Computed properties of Cu2CdSnSe2S2 (Fmm2)

Cu2CdSnSe2S2 was modelled from Cu2CdSnSe4 (I-42m) by replacing 50% of the Se by S in an ordered pattern.

Our DFT code relaxed the cell in r2SCAN, with our DFT code's soft PAW datasets, plane waves to 500 eV, Gaussian smearing of 0.02 eV. A copy was also relaxed with the hybrid HSE06 (our DFT code) and PBEsol (our DFT code).

Computing times, on virtual CPUs of a shared AMD EPYC server
Method | k-points | One run
r2SCAN (our DFT code) | 6×6×6 | 2.1 min on 1 CPU
r2SCAN (VASP) | 6×6×6 | not given
PBEsol (our DFT code) | 6×6×6 | 88 s on 1 CPU
mTASK (VASP) | 6×6×6 | not given
r2SCAN+D3(BJ)+SOC (our DFT code) | 6×6×6 | 2.5 min on 2 CPUs
HSE06 (our DFT code) | 3×3×3 | 1.7 min on 1 CPU
r2SCAN50 (VASP) | 3×3×3 | not given
One run is the wall time to compute the 8-atom cell from scratch, at fixed geometry with those k-points, plus any analysis of its bands, orbitals and charges, which differs between methods. Semilocal runs correct the energies, forces and stresses of HSE06 (our DFT code) and r2SCAN50 (VASP) for a coarse k-mesh, and a single run's time leaves them out.

The formation energy's elemental references include the S8 molecule. The HSE06 k-mesh is coarse, which can put its gap about 0.1 eV off.

Band gap (eV): r2SCAN gives 0.19, HSE06 gives 0.93, PBEsol gives 0.03
Formation energy (eV/atom): r2SCAN gives −0.494, HSE06 gives −0.518, PBEsol gives −0.388
Volume per atom (Å³): r2SCAN gives 22.81, HSE06 gives 23.13, PBEsol gives 22.28
Bulk modulus (GPa): PBEsol gives 68

The r2SCAN gap is so narrow that the bands may be crossed or inverted. r2SCAN50 typically makes a semiconductor's gap 2.2 eV too wide. The hybrid r2SCAN50 in the program VASP disagrees on the band gap, giving 3.69 eV. Local-orbital BLYP in the program SIESTA disagrees on the volume per atom, giving 25.58 Å³.

At 0 K, r2SCAN finds no imaginary vibration at the zone centre. Its r2SCAN energy of mixing from Cu2CdSnSe4 and Cu2CdSnS4 in the I-42m structure is +5 meV/atom.

The crystal is orthorhombic (Fmm2). Its primitive cell in POSCAR format:
Cu2CdSnSe2S2
1.0
-2.856 2.856 5.5973
2.856 -2.856 5.5973
2.8542 2.8542 -5.5973
Cu Se S Cd Sn
2 2 2 1 1
Direct
0.2393 0.7393 0.5
0.7393 0.2393 0.5
0.115 0.608 0
0.608 0.115 0
0.4021 0.4021 0.5212
0.8808 0.8808 0.4788
0.0109 0.0109 0
0.5047 0.5047 0